Relaxed structures: Cd3SSeTe

One point defect at a time was put into Cd3SSeTe: Se-on-S antisite (site 1 of 2); Se vacancy (site 2 of 2); Te interstitial. The perfect cell has 24 atoms. Its lattice was held, and the atoms relaxed.

Cd3SSeTe (Pm), relaxed in HSE06:
{"group": "Pm", "cell": {"a": 7.575, "b": 4.384, "c": 10.734, "beta": 90.27}, "sites": [["Cd", "1a", 0.3522, 0, 0.6695], ["Cd", "1a", 0.681, 0, 0.358], ["Cd", "1a", 0.9885, 0, 0.9882], ["Cd", "1b", 0.1524, 0.5, 0.3177], ["Cd", "1b", 0.5105, 0.5, 0.9904], ["Cd", "1b", 0.8174, 0.5, 0.6771], ["S", "1a", 0.6731, 0, 0.5966], ["S", "1b", 0.8327, 0.5, 0.9148], ["Se", "1a", 0.333, 0, 0.9171], ["Se", "1a", 0.9906, 0, 0.2382], ["Te", "1b", 0.1608, 0.5, 0.58], ["Te", "1b", 0.5079, 0.5, 0.2525]]}

Cd3SSeTe (Pm), relaxed in PBEsol:
{"group": "Pm", "cell": {"a": 7.485, "b": 4.34, "c": 10.621, "beta": 90.32}, "sites": [["Cd", "1a", 0.3523, 0, 0.6695], ["Cd", "1a", 0.6809, 0, 0.3595], ["Cd", "1a", 0.988, 0, 0.9876], ["Cd", "1b", 0.1519, 0.5, 0.3168], ["Cd", "1b", 0.5109, 0.5, 0.9903], ["Cd", "1b", 0.8176, 0.5, 0.6773], ["S", "1a", 0.6738, 0, 0.5976], ["S", "1b", 0.8332, 0.5, 0.9149], ["Se", "1a", 0.3327, 0, 0.9174], ["Se", "1a", 0.9894, 0, 0.2376], ["Te", "1b", 0.1609, 0.5, 0.5792], ["Te", "1b", 0.5084, 0.5, 0.2525]]}

Cd3SSeTe (Pm), relaxed in r2SCAN:
{"group": "Pm", "cell": {"a": 7.555, "b": 4.385, "c": 10.714, "beta": 90.38}, "sites": [["Cd", "1a", 0.3514, 0, 0.6695], ["Cd", "1a", 0.6822, 0, 0.359], ["Cd", "1a", 0.9884, 0, 0.9875], ["Cd", "1b", 0.1523, 0.5, 0.3166], ["Cd", "1b", 0.5106, 0.5, 0.9904], ["Cd", "1b", 0.8166, 0.5, 0.6773], ["S", "1a", 0.6729, 0, 0.5976], ["S", "1b", 0.8331, 0.5, 0.915], ["Se", "1a", 0.333, 0, 0.9174], ["Se", "1a", 0.9905, 0, 0.2374], ["Te", "1b", 0.16, 0.5, 0.5795], ["Te", "1b", 0.5089, 0.5, 0.2528]]}

Cd3SSeTe (Pm), relaxed in r2SCAN+rVV10:
{"group": "Pm", "cell": {"a": 7.511, "b": 4.361, "c": 10.657, "beta": 90.46}, "sites": [["Cd", "1a", 0.3508, 0, 0.6696], ["Cd", "1a", 0.6829, 0, 0.3601], ["Cd", "1a", 0.9884, 0, 0.9869], ["Cd", "1b", 0.1524, 0.5, 0.3156], ["Cd", "1b", 0.5108, 0.5, 0.9905], ["Cd", "1b", 0.8165, 0.5, 0.6774], ["S", "1a", 0.6729, 0, 0.5984], ["S", "1b", 0.8333, 0.5, 0.9152], ["Se", "1a", 0.3329, 0, 0.9176], ["Se", "1a", 0.9899, 0, 0.2368], ["Te", "1b", 0.1595, 0.5, 0.5787], ["Te", "1b", 0.5096, 0.5, 0.253]]}

A neutral Se-on-S antisite (site 1 of 2) in Cd3SSeTe (Pm), 24-atom cell, relaxed in HSE06:
24
Lattice="7.5748 4.3842 -0.018 -7.5748 4.3842 0.018 -0.0254 4.3842 10.7336" pbc="T T T"
Cd 0.079 4.384 0.104
Cd -3.864 6.571 0.124
Cd 3.71 6.582 0.106
Cd 0.084 8.768 0.129
S 1.258 2.201 0.887
Se -2.514 4.384 0.889
Se 5.049 4.384 0.876
S 1.258 6.568 0.887
Cd 1.347 2.25 3.428
Cd 1.347 6.518 3.428
Cd -2.611 4.384 3.536
Cd 4.9 4.384 3.528
S 2.473 4.384 4.325
Se 2.46 8.768 4.335
Te -1.228 6.585 4.514
Te 6.347 6.567 4.497
Cd 2.399 4.384 6.883
Cd 2.399 8.768 6.986
Cd -1.171 6.564 7.323
Cd -1.171 10.973 7.323
Te 3.719 6.559 8.034
Te -3.856 6.594 8.052
Se 0.058 4.384 8.179
Se 0.024 8.768 8.176

A neutral Se-on-S antisite (site 1 of 2) in Cd3SSeTe (Pm), 24-atom cell, relaxed in PBEsol:
24
Lattice="7.485 4.3403 -0.021 -7.485 4.3403 0.021 -0.0296 4.3403 10.6206" pbc="T T T"
Cd 0.081 4.34 0.107
Cd -3.822 6.504 0.128
Cd 3.663 6.517 0.107
Cd 0.087 8.681 0.134
S 1.238 2.179 0.874
Se -2.483 4.34 0.878
Se 4.991 4.34 0.859
S 1.238 6.502 0.874
Cd 1.326 2.23 3.389
Cd 1.326 6.45 3.389
Cd -2.579 4.34 3.5
Cd 4.843 4.34 3.485
S 2.44 4.34 4.268
Se 2.423 8.681 4.28
Te -1.216 6.521 4.478
Te 6.269 6.5 4.457
Cd 2.371 4.34 6.792
Cd 2.369 8.681 6.899
Cd -1.158 6.495 7.257
Cd -1.158 10.866 7.257
Te 3.667 6.491 7.949
Te -3.818 6.529 7.97
Se 0.065 4.34 8.099
Se 0.025 8.681 8.093

A neutral Se-on-S antisite (site 1 of 2) in Cd3SSeTe (Pm), 24-atom cell, relaxed in r2SCAN:
24
Lattice="7.5551 4.3847 -0.0248 -7.5551 4.3847 0.0248 -0.0351 4.3847 10.7137" pbc="T T T"
Cd 0.08 4.385 0.108
Cd -3.855 6.571 0.129
Cd 3.7 6.583 0.104
Cd 0.085 8.769 0.137
S 1.251 2.201 0.881
Se -2.508 4.385 0.886
Se 5.036 4.385 0.867
S 1.251 6.568 0.881
Cd 1.344 2.252 3.418
Cd 1.344 6.518 3.418
Cd -2.601 4.385 3.53
Cd 4.891 4.385 3.516
S 2.465 4.385 4.306
Se 2.451 8.769 4.313
Te -1.224 6.586 4.514
Te 6.331 6.568 4.489
Cd 2.38 4.385 6.858
Cd 2.379 8.769 6.957
Cd -1.175 6.563 7.323
Cd -1.175 10.976 7.323
Te -3.861 6.594 8.038
Te 3.694 6.56 8.014
Se 0.052 4.385 8.172
Se 0.016 8.769 8.165

A neutral Se-on-S antisite (site 1 of 2) in Cd3SSeTe (Pm), 24-atom cell, relaxed in r2SCAN+rVV10:
24
Lattice="7.5113 4.3611 -0.03 -7.5113 4.3611 0.03 -0.0424 4.3611 10.6571" pbc="T T T"
Cd 0.08 4.361 0.111
Cd -3.835 6.535 0.131
Cd 3.677 6.548 0.101
Cd 0.084 8.722 0.143
S 1.241 2.19 0.872
Se -2.492 4.361 0.881
Se 5.007 4.361 0.855
S 1.241 6.532 0.872
Cd 1.332 2.241 3.397
Cd 1.332 6.481 3.397
Cd -2.583 4.361 3.513
Cd 4.866 4.361 3.493
S 2.45 4.361 4.273
Se 2.434 8.722 4.279
Te 6.295 6.532 4.47
Te -1.216 6.551 4.5
Cd 2.357 4.361 6.808
Cd 2.355 8.722 6.907
Cd -1.174 6.525 7.297
Cd -1.174 10.919 7.297
Te 3.661 6.525 7.967
Te -3.85 6.559 7.997
Se 0.053 4.361 8.136
Se 0.012 8.722 8.126

A neutral Se vacancy (site 2 of 2) in Cd3SSeTe (Pm), 24-atom cell, relaxed in HSE06:
23
Lattice="7.5748 4.3842 -0.018 -7.5748 4.3842 0.018 -0.0254 4.3842 10.7336" pbc="T T T"
Cd -0.076 8.768 0.117
Cd -3.761 2.637 0.425
Cd -3.761 6.132 0.425
Se 4.918 4.384 0.857
S 1.275 2.144 0.952
S 1.275 6.625 0.952
Cd -2.952 4.384 2.896
Cd 4.88 4.384 3.522
Cd 1.257 2.2 3.559
Cd 1.257 6.568 3.559
S 2.425 4.384 4.384
Te -1.431 6.422 4.384
Te 6.144 6.73 4.366
S 2.404 8.768 4.369
Cd 2.491 4.384 6.941
Cd 2.541 8.768 6.946
Cd -1.209 6.515 7.235
Cd -1.209 11.022 7.235
Se 0.075 8.768 8.051
Se 0.075 4.384 8.158
Te 3.762 6.533 8.242
Te -3.812 6.619 8.26
Cd 0.847 8.768 10.572

A neutral Se vacancy (site 2 of 2) in Cd3SSeTe (Pm), 24-atom cell, relaxed in PBEsol:
23
Lattice="7.485 4.3403 -0.021 -7.485 4.3403 0.021 -0.0296 4.3403 10.6206" pbc="T T T"
Cd -0.082 8.681 0.12
Cd -3.709 2.645 0.453
Cd -3.709 6.036 0.453
Se 4.833 4.34 0.821
S 1.257 2.114 0.946
S 1.257 6.566 0.946
Cd -2.929 4.34 2.829
Cd 1.235 2.176 3.528
Cd 4.823 4.34 3.464
Cd 1.235 6.505 3.528
S 2.395 4.34 4.329
Te -1.436 6.343 4.331
Te 6.049 6.678 4.31
S 2.381 8.681 4.322
Cd 2.479 4.34 6.854
Cd 2.525 8.681 6.877
Cd -1.2 6.442 7.159
Cd -1.2 10.919 7.159
Se 0.072 8.681 7.947
Se 0.089 4.34 8.072
Te 3.714 6.465 8.182
Te -3.771 6.556 8.203
Cd 0.861 8.681 10.449

A neutral Se vacancy (site 2 of 2) in Cd3SSeTe (Pm), 24-atom cell, relaxed in r2SCAN:
23
Lattice="7.5551 4.3847 -0.0248 -7.5551 4.3847 0.0248 -0.0351 4.3847 10.7137" pbc="T T T"
Cd 7.464 4.385 0.097
Cd -3.742 2.668 0.449
Cd -3.742 6.102 0.449
Se 4.88 4.385 0.838
S 1.269 2.137 0.95
S 1.269 6.633 0.95
Cd -2.947 4.385 2.857
Cd 4.857 4.385 3.5
Cd 1.247 2.196 3.556
Cd 1.247 6.574 3.556
Te 6.111 6.735 4.347
S 2.407 4.385 4.369
Te -1.445 6.419 4.372
S 2.402 8.769 4.354
Cd 2.483 4.385 6.921
Cd 2.541 8.769 6.93
Cd -1.211 6.515 7.224
Cd -1.211 11.024 7.224
Se 0.071 8.769 8.029
Se 0.072 4.385 8.146
Te 3.745 6.531 8.239
Te -3.81 6.623 8.264
Cd 0.871 8.769 10.547

A neutral Se vacancy (site 2 of 2) in Cd3SSeTe (Pm), 24-atom cell, relaxed in r2SCAN+rVV10:
23
Lattice="7.5113 4.3611 -0.03 -7.5113 4.3611 0.03 -0.0424 4.3611 10.6571" pbc="T T T"
Cd 7.403 4.361 0.098
Cd -3.712 2.684 0.455
Cd -3.712 6.038 0.455
Se 4.823 4.361 0.812
S 1.261 2.116 0.944
S 1.261 6.606 0.944
Cd -2.918 4.361 2.84
Cd 1.236 2.178 3.536
Cd 4.819 4.361 3.464
Cd 1.236 6.544 3.536
S 2.385 4.361 4.336
Te 6.066 6.699 4.321
S 2.397 8.722 4.33
Te -1.445 6.384 4.351
Cd 2.472 4.361 6.873
Cd 2.525 8.722 6.893
Cd -1.208 6.475 7.191
Cd -1.208 10.969 7.191
Se 0.063 8.722 7.984
Se 0.077 4.361 8.107
Te 3.717 6.495 8.204
Te -3.795 6.588 8.234
Cd 0.872 8.722 10.492

A neutral Te interstitial in Cd3SSeTe (Pm), 24-atom cell, relaxed in HSE06:
25
Lattice="7.5748 4.3842 -0.018 -7.5748 4.3842 0.018 -0.0254 4.3842 10.7336" pbc="T T T"
Cd 0.004 4.603 0.154
Cd 3.749 6.397 0.182
Cd -0.609 0.723 0.581
Se 4.694 4.043 0.727
Se -2.613 4.313 0.858
S 1.102 2.445 1.051
S 1.4 6.464 1.122
Cd 4.855 4.367 3.284
Cd -2.706 4.438 3.512
Cd 1.347 2.299 3.58
Cd 1.417 6.648 3.62
S 2.542 4.429 4.243
Te 6.239 6.542 4.342
Te -1.258 6.652 4.379
S 2.465 8.876 4.361
Cd 2.868 4.428 6.706
Cd 2.489 8.892 6.901
Se 0.22 4.521 7.226
Cd -1.074 6.821 7.161
Cd -1.132 10.968 7.162
Te 3.801 6.684 8.006
Te -3.658 6.6 8.064
Se 0.139 8.893 8.179
Te -6.67 7.992 9.619
Cd -4.655 10.027 10.465

A neutral Te interstitial in Cd3SSeTe (Pm), 24-atom cell, relaxed in PBEsol:
25
Lattice="7.485 4.3403 -0.021 -7.485 4.3403 0.021 -0.0296 4.3403 10.6206" pbc="T T T"
Cd 0.006 4.547 0.178
Cd 3.717 6.305 0.221
Cd -0.653 0.693 0.549
Se 4.584 3.91 0.654
Se -2.585 4.263 0.861
S 1.058 2.396 1.045
S 1.366 6.427 1.114
Cd 4.814 4.314 3.178
Cd -2.666 4.405 3.494
Cd 1.317 2.296 3.554
Cd 1.398 6.599 3.604
S 2.531 4.401 4.171
Te 6.146 6.463 4.297
S 2.433 8.808 4.317
Te -1.25 6.604 4.363
Cd 2.885 4.418 6.614
Cd 2.476 8.839 6.823
Se 0.236 4.473 7.061
Cd -1.041 6.75 7.134
Cd -1.114 10.85 7.099
Te 3.761 6.652 7.948
Te -3.611 6.565 8.019
Se 0.163 8.814 8.123
Te -6.599 7.896 9.493
Cd -4.639 9.883 10.348

A neutral Te interstitial in Cd3SSeTe (Pm), 24-atom cell, relaxed in r2SCAN:
25
Lattice="7.5551 4.3847 -0.0248 -7.5551 4.3847 0.0248 -0.0351 4.3847 10.7137" pbc="T T T"
Cd -0.007 4.623 0.172
Cd 3.723 6.391 0.195
Cd -0.641 0.744 0.571
Se 4.652 4.013 0.685
Se -2.616 4.312 0.859
S 1.085 2.458 1.049
S 1.375 6.494 1.143
Cd 4.834 4.363 3.234
Cd -2.7 4.443 3.512
Cd 1.327 2.307 3.577
Cd 1.415 6.655 3.645
S 2.535 4.431 4.225
Te 6.202 6.532 4.326
Te -1.267 6.665 4.373
S 2.452 8.89 4.351
Cd -4.656 8.799 6.711
Cd 2.493 8.894 6.885
Se 0.236 4.511 7.162
Cd -1.047 6.811 7.159
Cd -1.112 10.952 7.155
Te 3.8 6.681 7.989
Te -3.628 6.589 8.067
Se 0.155 8.881 8.182
Te -6.682 7.999 9.602
Cd -4.672 10.028 10.448

A neutral Te interstitial in Cd3SSeTe (Pm), 24-atom cell, relaxed in r2SCAN+rVV10:
25
Lattice="7.5113 4.3611 -0.03 -7.5113 4.3611 0.03 -0.0424 4.3611 10.6571" pbc="T T T"
Cd -0.026 4.631 0.205
Cd 3.648 6.354 0.244
Cd -0.672 0.75 0.523
Se 4.59 3.963 0.63
Se -2.621 4.291 0.868
S 1.055 2.451 1.033
S 1.307 6.532 1.164
Cd 4.818 4.318 3.163
Cd -2.693 4.425 3.51
Cd 1.301 2.296 3.553
Cd 1.398 6.615 3.668
S 2.534 4.401 4.176
Te 6.145 6.481 4.29
S 2.425 8.852 4.338
Te -1.276 6.634 4.386
Cd -4.563 8.728 6.653
Cd 2.505 8.862 6.855
Se 0.269 4.464 7.045
Cd -1.084 10.859 7.116
Cd -1.005 6.753 7.168
Te 3.794 6.64 7.935
Te -3.58 6.551 8.075
Se 0.187 8.823 8.173
Te -6.658 7.974 9.506
Cd -4.663 9.989 10.387
